Relaxed structures: Li6CoO4

The amount of Mn in Li6CoO4 was varied, by putting it in place of one Li atom (site 2 of 2) in cells of 44 and 22 atoms. In each cell the atoms and the lattice relaxed.

Mn substituting for Li (site 2 of 2) in Li6CoO4 (P42/nmc), 4.17% Mn, spin-polarized, relaxed in HSE06 (doubtful: the result may have an error that comes from the set-up or the analysis):
44
Lattice="0.014 6.5321 4.6033 -6.5724 -0.0543 4.6608 -0.0543 -6.5724 4.6608" pbc="T T T"
O -0.023 -1.7 1.334
O -0.018 1.73 1.281
Li -0.006 3.268 2.52
Li -0.029 -3.246 2.553
O -1.812 -0.145 3.31
O -1.597 -3.309 3.65
O -1.571 3.347 3.607
Li -3.358 -0.049 4.46
Mn -1.024 0.984 4.632
Co -3.261 3.221 4.632
Li -1.482 -5.145 4.661
Co -3.319 -3.307 4.661
Li -1.516 -1.586 4.685
Li -5.172 -1.455 4.661
O -3.336 -1.603 5.659
O -3.387 1.531 5.657
Li -3.308 -0.034 6.744
Li -1.916 -4.643 6.95
Co -0.087 -0.05 6.948
Li -4.781 1.811 6.944
Li -4.722 4.651 6.939
Li -1.863 4.666 6.925
Li -4.761 -4.75 7
Li -4.745 -1.891 6.986
Li -1.905 -1.832 6.981
Co -6.562 -0.008 6.977
Li -1.969 1.822 6.975
O -4.833 -0.073 7.966
O -1.77 -0.022 7.983
O -5.057 -3.331 8.302
O -5.01 3.242 8.266
Li -3.307 -0.077 9.07
Li -5.026 1.422 9.24
Li -5.202 -5.169 9.294
Li -5.157 -1.51 9.293
Li -1.498 -1.465 9.292
Li -6.59 -3.359 9.515
Li -6.563 3.263 9.465
O -3.336 -1.61 10.284
O -3.304 1.503 10.275
O -6.594 -1.834 10.62
O -6.468 1.718 10.615
Li -3.367 -0.066 11.372
O -4.912 -0.071 12.591

Mn substituting for Li (site 2 of 2) in Li6CoO4 (P42/nmc), 4.17% Mn, spin-polarized, relaxed in PBEsol:
44
Lattice="0.0294 6.5032 4.5732 -6.5446 -0.0708 4.6322 -0.0708 -6.5446 4.6322" pbc="T T T"
O 0.005 1.706 1.308
O -0.041 -1.676 1.379
Li 0.009 3.213 2.546
Li -0.036 -3.208 2.577
O -1.832 -0.122 3.272
O -1.535 3.28 3.626
O -1.592 -3.302 3.654
Li -3.351 -0.06 4.379
Li -1.481 -5.135 4.632
Co -3.312 -3.304 4.632
Li -5.186 -1.429 4.632
Mn -1.024 0.983 4.603
Co -3.224 3.183 4.603
Li -1.415 5.087 4.616
Li -1.515 -1.572 4.657
O -3.326 -1.603 5.594
O -3.321 1.493 5.579
O -0.053 -1.809 5.963
Li -3.255 -0.05 6.659
Co -0.138 -0.051 6.81
Li -1.953 -4.662 6.932
Li -4.733 -1.881 6.936
Li -1.901 -1.886 6.934
Li -4.7 1.789 6.903
Li -1.924 1.841 6.906
Li -4.705 4.621 6.902
Li -1.849 4.645 6.878
Li -4.757 -4.737 6.96
Co -6.535 0.026 7.027
O -4.777 -0.059 7.875
O -1.748 -0.046 7.898
O -4.983 3.214 8.243
O -5.044 -3.322 8.284
Li -3.286 -0.083 8.976
Li -5.199 -5.171 9.222
Li -5.155 -1.502 9.235
Li -5.014 1.403 9.181
Li -6.574 -3.371 9.494
Li -6.526 3.239 9.458
O -3.334 -1.613 10.186
O -3.284 1.479 10.183
O -6.464 1.719 10.565
Li -3.378 -0.076 11.26
O -4.91 -0.071 12.459

Mn substituting for Li (site 2 of 2) in Li6CoO4 (P42/nmc), 4.17% Mn, spin-polarized, relaxed in r2SCAN (doubtful: the result may have an error that comes from the set-up or the analysis):
44
Lattice="0.0306 6.5253 4.5918 -6.5611 -0.0664 4.643 -0.0664 -6.5611 4.643" pbc="T T T"
O -0.004 1.728 1.29
O -0.034 -1.688 1.353
Li 0.008 3.25 2.522
O -1.833 -0.146 3.301
O -1.595 -3.311 3.643
O -1.541 3.31 3.616
Li -3.359 -0.056 4.426
Li -1.485 -5.143 4.643
Co -3.32 -3.308 4.643
Li -5.181 -1.447 4.643
Mn -1.015 0.979 4.617
Co -3.239 3.203 4.617
Li -1.526 -1.588 4.666
O -3.333 -1.603 5.631
O -3.346 1.506 5.618
O -0.042 -1.79 5.947
Li -3.286 -0.044 6.713
Li -1.928 -4.656 6.933
Co -0.105 -0.039 6.884
Li -4.747 1.789 6.921
Li -1.941 1.826 6.945
Li -4.711 4.642 6.918
Li -1.846 4.661 6.903
Li -4.763 -4.751 6.975
Li -4.744 -1.886 6.96
Li -1.892 -1.85 6.957
Co -6.558 0.003 6.993
Li -6.594 -3.296 7.197
O -4.807 -0.06 7.931
O -1.764 -0.032 7.945
O -4.994 3.231 8.247
O -5.053 -3.331 8.284
Li -3.296 -0.076 9.033
Li -5.009 1.423 9.212
Li -5.205 -5.169 9.252
Li -5.154 -1.509 9.26
Li -1.495 -1.459 9.269
Li -6.588 -3.367 9.488
Li -6.541 3.257 9.451
O -3.332 -1.61 10.237
O -3.286 1.493 10.235
O -6.451 1.731 10.577
Li -3.367 -0.07 11.324
O -4.909 -0.069 12.525

Mn substituting for Li (site 2 of 2) in Li6CoO4 (P42/nmc), 8.33% Mn, spin-polarized, relaxed in HSE06:
22
Lattice="-0.0078 -0.0078 4.6183 6.5947 0.1197 -0.0107 0.1197 6.5947 -0.0107" pbc="T T T"
Mn 5.493 1.222 -0.011
Co 3.35 3.365 -0.011
Li 5.161 5.144 0.033
Li 1.45 5.265 -0.011
Li 0.119 3.375 0.186
O 3.346 1.616 0.977
O 3.349 5.071 0.996
O 0.153 1.867 1.281
O 6.619 4.968 1.301
Li 3.386 6.644 2.086
Co 6.563 0.144 2.298
Li 1.845 1.87 2.292
Li 4.693 2.014 2.298
Li 1.923 4.784 2.298
Li 4.836 4.862 2.305
Li 0.063 3.321 2.511
O 1.739 0.087 3.296
O 4.839 6.553 3.316
O 1.636 3.358 3.601
O 5.09 3.36 3.62
Li 3.332 6.588 4.411
Li 1.563 1.545 4.564

Mn substituting for Li (site 2 of 2) in Li6CoO4 (P42/nmc), 8.33% Mn, spin-polarized, relaxed in PBEsol:
22
Lattice="-0.0472 -0.0472 4.5763 6.5878 0.1157 -0.068 0.1157 6.5878 -0.068" pbc="T T T"
Mn 5.59 1.114 -0.068
Co 3.387 3.317 -0.068
Li 1.469 5.234 -0.068
Li 5.137 5.139 -0.049
Li 0.074 3.354 0.195
O 3.27 1.624 0.924
O 3.324 5.065 0.866
O 0.117 1.84 1.287
O 6.593 4.942 1.262
Li 3.242 0.05 1.991
Co 6.545 0.111 2.22
Li 1.841 1.885 2.246
Li 4.659 1.997 2.22
Li 1.926 4.73 2.22
Li 4.772 4.816 2.194
Li 6.607 3.414 2.449
O 1.714 0.063 3.178
O 4.816 6.54 3.154
O 5.033 3.386 3.517
O 1.591 3.332 3.574
Li 3.302 6.582 4.245
Li 1.517 1.519 4.49

Mn substituting for Li (site 2 of 2) in Li6CoO4 (P42/nmc), 8.33% Mn, spin-polarized, relaxed in r2SCAN:
22
Lattice="-0.0287 -0.0287 4.5945 6.6035 0.1192 -0.041 0.1192 6.6035 -0.041" pbc="T T T"
Mn 5.563 1.159 -0.041
Co 3.376 3.346 -0.041
Li 5.156 5.149 -0.013
Li 1.474 5.248 -0.041
Li 0.095 3.374 0.181
O 3.344 5.079 0.931
O 3.309 1.619 0.952
O 0.138 1.867 1.279
O 6.623 4.966 1.276
Li 3.254 0.049 2.048
Li 4.812 4.849 2.249
Co 6.563 0.131 2.256
Li 1.844 1.882 2.263
Li 4.683 2.011 2.256
Li 1.928 4.766 2.256
Li 6.645 3.44 2.464
O 1.728 0.071 3.237
O 4.827 6.556 3.233
O 1.615 3.35 3.581
O 5.075 3.385 3.56
Li 3.32 6.599 4.331
Li 1.545 1.538 4.525
